Relaxed structures: TiNbAl6

One point defect at a time was put into TiNbAl6: Al vacancy (site 2 of 3); Nb-on-Ti antisite. The perfect cell has 48 atoms. Its lattice was held, and the atoms relaxed.

A neutral Al vacancy (site 2 of 3) in TiNbAl6 (Cmmm), 48-atom cell, relaxed in PBE:
47
Lattice="0 -8.6443 0 -8.1601 -4.3222 0 0 0 -10.8807" pbc="T T T"
Al -2.72 -8.644 -10.873
Al -8.131 -8.572 -10.84
Al -5.469 -4.394 -10.84
Al -6.8 -10.805 -9.522
Al -4.198 -6.476 -9.513
Al -1.396 -6.483 -9.526
Al -4.044 -2.161 -9.526
Al -1.242 -2.168 -9.513
Al -5.471 -8.604 -8.19
Nb -2.72 -8.644 -8.16
Al -8.129 -4.362 -8.19
Al -2.72 -4.322 -8.16
Nb -0.028 -4.369 -8.13
Nb -5.412 -4.276 -8.13
Al -6.8 -6.483 -6.944
Al -6.8 -10.805 -6.798
Al -4.082 -10.796 -6.8
Al -4.093 -6.477 -6.806
Al -1.358 -6.493 -6.8
Al -1.347 -2.167 -6.806
Al -8.157 -8.633 -5.432
Ti -5.44 -8.641 -5.449
Al -2.72 -8.644 -5.445
Al -5.443 -4.333 -5.432
Ti -2.72 -4.322 -5.435
Ti 0 -0.003 -5.449
Al -6.8 -10.805 -4.082
Al -6.8 -6.483 -4.101
Al -4.081 -6.483 -4.082
Al -1.359 -6.483 -4.086
Al -4.081 -2.161 -4.086
Al -1.359 -2.161 -4.082
Al -5.444 -8.636 -2.728
Nb -2.72 -8.644 -2.716
Al -8.157 -4.33 -2.728
Nb -5.436 -4.32 -2.71
Al -2.72 -4.322 -2.714
Nb -0.004 -4.325 -2.71
Al -1.36 -6.47 -1.355
Al -4.08 -2.175 -1.355
Al -6.8 -10.805 -1.347
Al -6.8 -6.483 -1.293
Al -4.093 -6.489 -1.338
Al -1.347 -2.155 -1.338
Ti -5.425 -8.663 -0.026
Ti -0.015 -8.625 -0.026
Ti -2.72 -4.322 0.001

A neutral Nb-on-Ti antisite in TiNbAl6 (Cmmm), 48-atom cell, relaxed in PBE:
{"group": "Cmmm", "cell": {"a": 8.644, "b": 16.32, "c": 10.881}, "sites": [["Al", "2b", 0, 0.5, 0], ["Al", "2c", 0, 0.5, 0.5], ["Al", "4i", 0, 0.1675, 0], ["Al", "4j", 0, 0.1667, 0.5], ["Al", "4k", 0, 0, 0.2514], ["Al", "8m", 0.25, 0.25, 0.1243], ["Al", "8m", 0.25, 0.25, 0.3757], ["Al", "8n", 0, 0.3332, 0.2502], ["Al", "16r", 0.2489, 0.4165, 0.1246], ["Al", "16r", 0.2498, 0.4166, 0.3755], ["Nb", "2a", 0, 0, 0], ["Nb", "4l", 0, 0.5, 0.2501], ["Nb", "8n", 0, 0.1665, 0.2499], ["Ti", "2d", 0, 0, 0.5], ["Ti", "4i", 0, 0.3334, 0], ["Ti", "4j", 0, 0.3335, 0.5]]}
